Relaxed structures: PdPb2

A uniaxial stress strained PdPb2 along [001]. Positive strain is tensile. The atoms and the rest of the lattice relaxed, so that the only stress is the imposed one.

PdPb2 (I4/mcm), -3% uniaxial strain along [001], relaxed in r2SCAN (VASP):
{"group": "I4/mcm", "cell": {"a": 7.007, "c": 5.729}, "sites": [["Pb", "8h", 0.162, 0.338, 0], ["Pd", "4a", 0, 0, 0.25]]}

PdPb2 (I4/mcm), -3% uniaxial strain along [001], relaxed in PBE (GPAW):
{"group": "I4/mcm", "cell": {"a": 7.071, "c": 5.755}, "sites": [["Pb", "8h", 0.1617, 0.3383, 0.5], ["Pd", "4a", 0, 0, 0.25]]}

PdPb2 (I4/mcm), -1.5% uniaxial strain along [001], relaxed in r2SCAN (VASP):
{"group": "I4/mcm", "cell": {"a": 6.972, "c": 5.818}, "sites": [["Pb", "8h", 0.1625, 0.3375, 0], ["Pd", "4a", 0, 0, 0.25]]}

PdPb2 (I4/mcm), -1.5% uniaxial strain along [001], relaxed in PBE (GPAW):
{"group": "I4/mcm", "cell": {"a": 7.036, "c": 5.844}, "sites": [["Pb", "8h", 0.1622, 0.3378, 0], ["Pd", "4a", 0, 0, 0.25]]}

PdPb2 (I4/mcm), +1.5% uniaxial strain along [001], relaxed in r2SCAN (VASP):
{"group": "I4/mcm", "cell": {"a": 6.906, "c": 5.995}, "sites": [["Pb", "8h", 0.1639, 0.3361, 0], ["Pd", "4a", 0, 0, 0.25]]}

PdPb2 (I4/mcm), +1.5% uniaxial strain along [001], relaxed in PBE (GPAW):
{"group": "I4/mcm", "cell": {"a": 6.971, "c": 6.022}, "sites": [["Pb", "8h", 0.1637, 0.3363, 0], ["Pd", "4a", 0, 0, 0.25]]}

PdPb2 (I4/mcm), +3% uniaxial strain along [001], relaxed in r2SCAN (VASP):
{"group": "I4/mcm", "cell": {"a": 6.873, "c": 6.084}, "sites": [["Pb", "8h", 0.1649, 0.3351, 0], ["Pd", "4a", 0, 0, 0.25]]}

PdPb2 (I4/mcm), +3% uniaxial strain along [001], relaxed in PBE (GPAW):
{"group": "I4/mcm", "cell": {"a": 6.939, "c": 6.111}, "sites": [["Pb", "8h", 0.1646, 0.3354, 0], ["Pd", "4a", 0, 0, 0.25]]}

PdPb2 (I4/mcm), +3% uniaxial strain along [001], other dimensions held, relaxed in r2SCAN (VASP):
{"group": "I4/mcm", "cell": {"a": 6.939, "c": 6.084}, "sites": [["Pb", "8h", 0.165, 0.335, 0], ["Pd", "4a", 0, 0, 0.25]]}

PdPb2 (I4/mcm), +3% uniaxial strain along [001], other dimensions held, relaxed in PBE (GPAW):
{"group": "I4/mcm", "cell": {"a": 7.003, "c": 6.111}, "sites": [["Pb", "8h", 0.1647, 0.3353, 0], ["Pd", "4a", 0, 0, 0.25]]}
